ScNiGe (P63mc)

ScNiGe was modelled from ScNiSn (P63mc) by replacing Sn by Ge.

r2SCAN: meta-GGA DFT (our DFT code), gave the structure
PBEsol: plane-wave DFT (our DFT code), relaxed for itself

Computing times, on virtual CPUs of a shared AMD EPYC server
Method | k-points | One run
r2SCAN (our DFT code) | 9×9×5 | 36 s on 1 CPU
PBEsol (our DFT code) | 9×9×5 | 24 s on 1 CPU
TPSS (VASP) | 9×9×5 | not given
HSE06 (our DFT code) | 7×7×4 | 69 s on 2 CPUs
PBEsol+DMFT (w2dynamics) | 14×14×8 | not given
One run is the wall time to compute the 6-atom cell from scratch, at fixed geometry with those k-points, plus any analysis of its bands, orbitals and charges, which differs between methods. DMFT's k-points and times are for primitive cells, which can have fewer atoms, and one run covers its bands and all the iterations of its loop.

The properties listed below are for a state with no moment on Ni. The plasma energy is the unscreened one, from the bands' slopes on the Fermi surface, which was sampled on a fine grid of its own, and not on the k-mesh. It is not the plasmon's energy, which is shifted by transitions between bands. Among metals that have been measured, Drude fits to optical data mostly come within 10% of such values for simple and noble metals. They are up to about 40% lower for transition metals and their compounds, and lower still for strongly correlated ones. The mean over directions is a root mean square. The product ρλ of resistivity and mean free path follows from the Fermi surface alone, which was sampled on a fine grid of its own, and not on the k-mesh. It assumes one mean free path λ for all electrons, and gives neither ρ nor λ by itself. The smaller it is, the less resistivity a thin film's or wire's surfaces add. As a guide to real films it is rough: among metals that have been measured, fits to resistivity against thickness match it for some, and are larger for most, at times tenfold. The mean over directions is a harmonic one, and can be far from the value in any one direction: here the values in the basal plane and along c differ by a factor of up to 1.6.

{"space_group": "P63mc (No. 186)", "abc_angstrom": [4.095, 4.095, 6.415], "angles": [90, 90, 120], "sites": [["Sc", "2a", 0, 0, 0.4917], ["Ni", "2b", 0.3333, 0.6667, 0.1918], ["Ge", "2b", 0.6667, 0.3333, 0.2631]]}

Property | r2SCAN | PBEsol
Formation energy (eV/atom) | −0.808 | −0.829
Volume per atom (Å³) | 15.53 | 15.17
Drude plasma energy (mean over directions), in eV | 4.39 | 4.46
Resistivity times mean free path, ρλ (mean over directions), in 10⁻¹⁶ Ω m² | 10.8 | 10.1

It has no band gap in r2SCAN, and the states at the Fermi level are mainly Ni d and Sc d. Dynamical mean-field theory (PBEsol+DMFT in w2dynamics; U = 8.5 eV and J = 0.93 eV on Ni d) describes the paramagnet at 600 K. Such results depend on U and J. The paramagnet is a Fermi liquid. It has a mass enhancement of 1.2 and no large unscreened d moment.

A sample of this composition has been made, with a cell that fits Pnma (Heying et al., 2015).

At 0 K, PBEsol finds an imaginary vibration in a supercell of 192 atoms, which may only come from too few k-points.